Relaxed structures: La6AsP2Te3

One point defect at a time was put into La6AsP2Te3: Te vacancy (site 1 of 2); P interstitial. The perfect cell has 36 atoms. Its lattice was held, and the atoms relaxed.

A neutral Te vacancy (site 1 of 2) in La6AsP2Te3 (P-1), 36-atom cell, relaxed in r2SCAN:
{"group": "P-1", "cell": {"a": 10.037, "b": 10.037, "c": 12.6, "alpha": 70.25, "beta": 70.33, "gamma": 82.23}, "sites": [["As", "1c", 0, 0.5, 0], ["As", "2i", 0.0002, 0.1624, 0.334], ["La", "2i", 0.0177, 0.1757, 0.0836], ["La", "2i", 0.0182, 0.8423, 0.4187], ["La", "2i", 0.0196, 0.5137, 0.7507], ["La", "2i", 0.324, 0.1506, 0.2442], ["La", "2i", 0.325, 0.8183, 0.5767], ["La", "2i", 0.3261, 0.4838, 0.9118], ["La", "2i", 0.3485, 0.8477, 0.0872], ["La", "2i", 0.3489, 0.1823, 0.7534], ["La", "2i", 0.3489, 0.5158, 0.4206], ["P", "2i", 0.3341, 0.8331, 0.3326], ["P", "2i", 0.3343, 0.1662, 0.9997], ["P", "2i", 0.3372, 0.4998, 0.666], ["Te", "2i", 0.0002, 0.1702, 0.8307], ["Te", "2i", 0.3274, 0.4993, 0.17], ["Te", "2i", 0.3286, 0.169, 0.5002], ["Te", "2i", 0.331, 0.8333, 0.8336]]}

A neutral Te vacancy (site 1 of 2) in La6AsP2Te3 (P-1), 36-atom cell, relaxed in PBEsol:
{"group": "P-1", "cell": {"a": 9.885, "b": 9.888, "c": 12.409, "alpha": 70.21, "beta": 70.3, "gamma": 82.19}, "sites": [["As", "1c", 0, 0.5, 0], ["As", "2i", 0.0002, 0.8378, 0.6658], ["La", "2i", 0.0174, 0.1746, 0.0832], ["La", "2i", 0.0181, 0.843, 0.4181], ["La", "2i", 0.0195, 0.5135, 0.7515], ["La", "2i", 0.3248, 0.1513, 0.2443], ["La", "2i", 0.3263, 0.8197, 0.5768], ["La", "2i", 0.3272, 0.4844, 0.9122], ["La", "2i", 0.3478, 0.8472, 0.0871], ["La", "2i", 0.348, 0.1816, 0.7534], ["La", "2i", 0.3496, 0.5155, 0.4201], ["P", "2i", 0.3342, 0.833, 0.3328], ["P", "2i", 0.3345, 0.1662, 0.9996], ["P", "2i", 0.3374, 0.5002, 0.6658], ["Te", "2i", 0.0001, 0.1706, 0.8306], ["Te", "2i", 0.3267, 0.4994, 0.1703], ["Te", "2i", 0.3278, 0.1695, 0.5003], ["Te", "2i", 0.3306, 0.8334, 0.8338]]}

A neutral P interstitial in La6AsP2Te3 (P-1), 36-atom cell, relaxed in r2SCAN:
37
Lattice="-2.3871 -4.3975 8.7014 -9.7933 2.1966 -0.0111 2.3844 -8.7944 -8.7019" pbc="T T T"
As -7.41 -6.598 -8.668
La -4.508 -6.587 -7.789
Te -1.302 -6.59 -7.255
La -2.075 -8.784 -4.924
La -2.128 -4.401 -4.929
Te 1.153 -8.791 -4.344
Te 1.105 -4.39 -4.345
La -5.397 -6.6 -3.8
P -2.404 -10.977 -2.864
P -2.558 -6.584 -2.944
P -2.449 -2.215 -2.869
La 0.282 -6.589 -2.096
La 0.412 -10.968 -2.009
La 0.421 -2.203 -2.025
Te -6.198 -8.795 -1.462
Te -6.251 -4.349 -1.529
Te -6.138 -0.036 -1.398
La -3.023 -8.809 -0.973
La -3.028 -4.38 -0.951
As -0.172 -8.794 -0.031
As -0.113 -4.377 -0.028
La -7.112 -6.483 0.906
La -6.976 -2.305 0.951
Te -3.972 -6.623 1.332
Te -3.637 -2.192 1.449
La -0.961 -6.594 1.861
La -10.275 -8.793 2.071
La -10.22 0.005 2.076
P -6.326 -4.455 2.81
P -7.396 -8.759 2.895
P -7.327 -0.027 2.896
P -8.37 -4.342 2.952
La -4.002 -4.376 4.031
Te -10.746 -2.176 4.45
La -7.696 -6.477 4.849
La -7.581 -2.308 4.885
La -5.281 -4.395 7.818

A neutral P interstitial in La6AsP2Te3 (P-1), 36-atom cell, relaxed in PBEsol:
37
Lattice="-2.3546 -4.3291 8.5727 -9.6456 2.1624 -0.0071 2.3517 -8.658 -8.5734" pbc="T T T"
As -7.296 -6.5 -8.538
La -4.431 -6.485 -7.674
La -2.03 -8.651 -4.856
La -2.086 -4.322 -4.865
Te 1.138 -8.655 -4.28
Te 1.104 -4.32 -4.278
La -5.324 -6.495 -3.742
P -2.52 -6.479 -2.903
P -2.344 -10.816 -2.823
P -2.402 -2.17 -2.83
La 0.28 -6.488 -2.071
La 0.425 -10.788 -1.977
La 0.43 -2.178 -1.995
Te -6.163 -4.278 -1.506
Te -6.106 -8.659 -1.439
Te -6.042 -0.04 -1.374
La -2.995 -8.679 -0.959
La -2.995 -4.306 -0.937
As -0.195 -8.649 -0.027
As -0.12 -4.316 -0.022
La -7.032 -6.373 0.89
La -6.864 -2.277 0.944
Te -3.955 -6.509 1.297
Te -3.633 -10.814 1.427
Te -3.591 -2.163 1.428
La -0.999 -6.491 1.854
La -10.13 -8.655 2.049
La -10.07 -0.004 2.061
P -6.226 -4.401 2.846
P -8.259 -4.261 2.84
P -7.286 -8.621 2.852
P -7.213 -0.03 2.859
La -3.891 -4.307 3.945
Te -10.543 -2.151 4.409
La -7.589 -6.37 4.775
La -7.444 -2.285 4.817
La -5.209 -4.324 7.712
